Computed properties of NbMoN2 (R-3m)

This crystal was modelled from TiMoN2 (R-3m; itself made from NbN by substitution) by replacing Ti by Nb.

PBEsol: plane-wave DFT (VASP), gave the structure
PET-OMAD-S: machine-learned potential, relaxed for itself

Computing times, on virtual CPUs of a shared server
Method | k-points | One run
PBEsol (VASP) | 14×14×14 | 3.8 min on 1 CPU
r2SCAN+rVV10 (VASP) | 14×14×14 | 3.6 min on 6 CPUs
PET-OMAD-S | n/a | under 1 s on 1 CPU
One run is the wall time to compute the 4-atom cell from scratch, at fixed geometry with those k-points, plus any analysis of its bands, orbitals and charges, which differs between methods.

A machine-learned potential finds that this structure, once disturbed, distorts and gains at least 151 meV per atom. The density of states is a broadened average over interpolated bands, and can be 20% or more from the value at the Fermi level itself. The Fermi velocity is from interpolated bands, which at times puts it 10 to 20% too low.

The crystal is trigonal (R-3m). Its primitive cell in extended XYZ format, in Å:
4
Lattice="1.5454 2.6767 0 -1.5454 2.6767 0 0 -1.7844 4.9273" pbc="T T T"
N 0 0 3.689
N 0 3.569 1.238
Nb 0 0 0
Mo 0 1.784 2.464

Property | PBEsol | PET-OMAD-S
Formation energy (eV/atom) | −0.728 | −0.700
Volume per atom (Å³) | 10.19 | 10.16
Density of states at E_F (states/eV per atom) | 0.63 | n/a
Mean Fermi velocity (10⁵ m/s) | 5.7 | n/a

It has no band gap in PBEsol, and the states at the Fermi level are mainly Mo d and Nb d.

At 0 K, PET-OMAD-S finds it unstable against strain.